Hexagonal TaWCB from first principles

This crystal was built from TaWCN (P3m1; itself made from WN by substitution) by replacing N by B.

Method
We optimised the atoms and lattice with plane-wave PBE in VASP, keeping the symmetry. For comparison we relaxed it with the machine-learned potential PET-OMAD-S.

Computing times, on virtual CPUs of a shared server
Method | k-points | One run
PBE (VASP) | 13×13×6 | 58 s on 1 CPU
PET-OMAD-S | n/a | under 1 s on 1 CPU
One run is the wall time to compute the 4-atom cell from scratch, at fixed geometry with those k-points, plus any analysis of its bands, orbitals and charges, which differs between methods.

The cell's proportions changed by 63% as it relaxed. The density of states is a broadened average over interpolated bands, and can be 20% or more from the value at the Fermi level itself. The formation energy's elemental references include diamond-cubic C. The Fermi velocity is from interpolated bands, which at times puts it 10 to 20% too low.

Structure
The crystal is hexagonal, P-6m2 (No. 187), with a = 3.739 Å, c = 4.375 Å. Its sites are C 1d (1/3, 2/3, 1/2); B 1e (2/3, 1/3, 0); Ta 1c (1/3, 2/3, 0); W 1f (2/3, 1/3, 1/2).

Properties
Formation energy (eV/atom): PBE gives −0.093
Volume per atom (Å³): PBE gives 13.24, PET-OMAD-S gives 12.99
Bulk modulus (GPa): PET-OMAD-S gives 242
Density of states at E_F (states/eV per atom): PBE gives 0.43
Mean Fermi velocity (10⁵ m/s): PBE gives 5.9

It has no band gap in PBE, and the states at the Fermi level are mainly W d and Ta d.

Stability
At 0 K, PET-OMAD-S finds no imaginary vibration in a supercell of 32 atoms.